Relaxed structures: FePt5

In FePt5, every Fe atom was replaced by Mo, Ru or Os. Each began in the structure of FePt5, and the atoms and the lattice relaxed within its symmetry.

FePt5 (Cmmm), spin-polarized, relaxed in PBEsol (our DFT code):
{"group": "Cmmm", "cell": {"a": 3.865, "b": 11.614, "c": 3.895}, "sites": [["Fe", "2a", 0, 0, 0], ["Pt", "2c", 0, 0.5, 0.5], ["Pt", "4i", 0, 0.34, 0], ["Pt", "4j", 0, 0.1643, 0.5]]}

FePt5 (Cmmm), spin-polarized, relaxed in AM05 (VASP):
{"group": "Cmmm", "cell": {"a": 3.854, "b": 11.586, "c": 3.882}, "sites": [["Fe", "2a", 0, 0, 0], ["Pt", "2c", 0, 0.5, 0.5], ["Pt", "4i", 0, 0.3399, 0], ["Pt", "4j", 0, 0.1644, 0.5]]}

FePt5 (Cmmm), spin-polarized, relaxed in SOGGA11 (VASP):
{"group": "Cmmm", "cell": {"a": 3.892, "b": 11.693, "c": 3.916}, "sites": [["Fe", "2a", 0, 0, 0], ["Pt", "2c", 0, 0.5, 0.5], ["Pt", "4i", 0, 0.339, 0], ["Pt", "4j", 0, 0.1652, 0.5]]}

FePt5 (Cmmm), spin-polarized, relaxed in r2SCAN+rVV10 (our DFT code):
{"group": "Cmmm", "cell": {"a": 3.874, "b": 11.642, "c": 3.916}, "sites": [["Fe", "2a", 0, 0, 0], ["Pt", "2c", 0, 0.5, 0.5], ["Pt", "4i", 0, 0.3403, 0], ["Pt", "4j", 0, 0.1644, 0.5]]}

FePt5 (Cmmm), spin-polarized, relaxed in HISS (our DFT code):
{"group": "Cmmm", "cell": {"a": 3.914, "b": 11.588, "c": 3.908}, "sites": [["Fe", "2a", 0, 0, 0], ["Pt", "2c", 0, 0.5, 0.5], ["Pt", "4i", 0, 0.3401, 0], ["Pt", "4j", 0, 0.1644, 0.5]]}

FePt5 (Cmmm), spin-polarized, relaxed in HSE06 (our DFT code):
{"group": "Cmmm", "cell": {"a": 3.902, "b": 11.694, "c": 3.909}, "sites": [["Fe", "2a", 0, 0, 0], ["Pt", "2c", 0, 0.5, 0.5], ["Pt", "4i", 0, 0.3404, 0], ["Pt", "4j", 0, 0.1648, 0.5]]}

MoPt5 (Cmmm), relaxed in SOGGA11 (VASP):
{"group": "Cmmm", "cell": {"a": 3.899, "b": 11.842, "c": 3.943}, "sites": [["Mo", "2a", 0, 0, 0], ["Pt", "2c", 0, 0.5, 0.5], ["Pt", "4i", 0, 0.3403, 0], ["Pt", "4j", 0, 0.1643, 0.5]]}

MoPt5 (Cmmm), relaxed in r2SCAN+rVV10 (our DFT code):
{"group": "Cmmm", "cell": {"a": 3.888, "b": 11.828, "c": 3.939}, "sites": [["Mo", "2a", 0, 0, 0], ["Pt", "2c", 0, 0.5, 0.5], ["Pt", "4i", 0, 0.3406, 0], ["Pt", "4j", 0, 0.164, 0.5]]}

MoPt5 (Cmmm), relaxed in HSE06 (our DFT code):
{"group": "Cmmm", "cell": {"a": 3.889, "b": 11.772, "c": 3.955}, "sites": [["Mo", "2a", 0, 0, 0], ["Pt", "2c", 0, 0.5, 0.5], ["Pt", "4i", 0, 0.3417, 0], ["Pt", "4j", 0, 0.1632, 0.5]]}

RuPt5 (Cmmm), relaxed in SOGGA11 (VASP):
{"group": "Cmmm", "cell": {"a": 3.89, "b": 11.812, "c": 3.899}, "sites": [["Pt", "2c", 0, 0.5, 0.5], ["Pt", "4i", 0, 0.3359, 0], ["Pt", "4j", 0, 0.1638, 0.5], ["Ru", "2a", 0, 0, 0]]}

OsPt5 (Cmmm), relaxed in PBEsol (our DFT code):
{"group": "Cmmm", "cell": {"a": 3.882, "b": 11.798, "c": 3.886}, "sites": [["Os", "2a", 0, 0, 0], ["Pt", "2c", 0, 0.5, 0.5], ["Pt", "4i", 0, 0.3372, 0], ["Pt", "4j", 0, 0.1631, 0.5]]}

OsPt5 (Cmmm), relaxed in AM05 (VASP):
{"group": "Cmmm", "cell": {"a": 3.87, "b": 11.762, "c": 3.875}, "sites": [["Os", "2a", 0, 0, 0], ["Pt", "2c", 0, 0.5, 0.5], ["Pt", "4i", 0, 0.337, 0], ["Pt", "4j", 0, 0.1631, 0.5]]}

OsPt5 (Cmmm), relaxed in SOGGA11 (VASP):
{"group": "Cmmm", "cell": {"a": 3.896, "b": 11.844, "c": 3.9}, "sites": [["Os", "2a", 0, 0, 0], ["Pt", "2c", 0, 0.5, 0.5], ["Pt", "4i", 0, 0.3369, 0], ["Pt", "4j", 0, 0.1634, 0.5]]}

OsPt5 (Cmmm), relaxed in r2SCAN+rVV10 (our DFT code):
{"group": "Cmmm", "cell": {"a": 3.883, "b": 11.83, "c": 3.892}, "sites": [["Os", "2a", 0, 0, 0], ["Pt", "2c", 0, 0.5, 0.5], ["Pt", "4i", 0, 0.3374, 0], ["Pt", "4j", 0, 0.1631, 0.5]]}

OsPt5 (Cmmm), relaxed in HISS (our DFT code):
{"group": "Cmmm", "cell": {"a": 3.855, "b": 11.836, "c": 3.878}, "sites": [["Os", "2a", 0, 0, 0], ["Pt", "2c", 0, 0.5, 0.5], ["Pt", "4i", 0, 0.3383, 0], ["Pt", "4j", 0, 0.163, 0.5]]}

OsPt5 (Cmmm), relaxed in HSE06 (our DFT code):
{"group": "Cmmm", "cell": {"a": 3.882, "b": 11.83, "c": 3.891}, "sites": [["Os", "2a", 0, 0, 0], ["Pt", "2c", 0, 0.5, 0.5], ["Pt", "4i", 0, 0.3384, 0], ["Pt", "4j", 0, 0.1632, 0.5]]}

MoPt5 (Cmmm), held on the lattice of FePt5, relaxed in r2SCAN (our DFT code):
{"group": "Cmmm", "cell": {"a": 3.889, "b": 11.686, "c": 3.932}, "sites": [["Mo", "2a", 0, 0, 0], ["Pt", "2c", 0, 0.5, 0.5], ["Pt", "4i", 0, 0.3402, 0], ["Pt", "4j", 0, 0.1641, 0.5]]}

MoPt5 (Cmmm), held on the lattice of FePt5, relaxed in PBEsol (our DFT code):
{"group": "Cmmm", "cell": {"a": 3.865, "b": 11.613, "c": 3.896}, "sites": [["Mo", "2a", 0, 0, 0], ["Pt", "2c", 0, 0.5, 0.5], ["Pt", "4i", 0, 0.3396, 0], ["Pt", "4j", 0, 0.1642, 0.5]]}

MoPt5 (Cmmm), held on the lattice of FePt5, relaxed in SOGGA11 (VASP):
{"group": "Cmmm", "cell": {"a": 3.892, "b": 11.693, "c": 3.916}, "sites": [["Mo", "2a", 0, 0, 0], ["Pt", "2c", 0, 0.5, 0.5], ["Pt", "4i", 0, 0.3397, 0], ["Pt", "4j", 0, 0.1644, 0.5]]}

MoPt5 (Cmmm), held on the lattice of FePt5, relaxed in r2SCAN+rVV10 (our DFT code):
{"group": "Cmmm", "cell": {"a": 3.874, "b": 11.645, "c": 3.916}, "sites": [["Mo", "2a", 0, 0, 0], ["Pt", "2c", 0, 0.5, 0.5], ["Pt", "4i", 0, 0.3399, 0], ["Pt", "4j", 0, 0.1642, 0.5]]}

MoPt5 (Cmmm), held on the lattice of FePt5, relaxed in HSE06 (our DFT code):
{"group": "Cmmm", "cell": {"a": 3.902, "b": 11.695, "c": 3.909}, "sites": [["Mo", "2a", 0, 0, 0], ["Pt", "2c", 0, 0.5, 0.5], ["Pt", "4i", 0, 0.3411, 0], ["Pt", "4j", 0, 0.1633, 0.5]]}
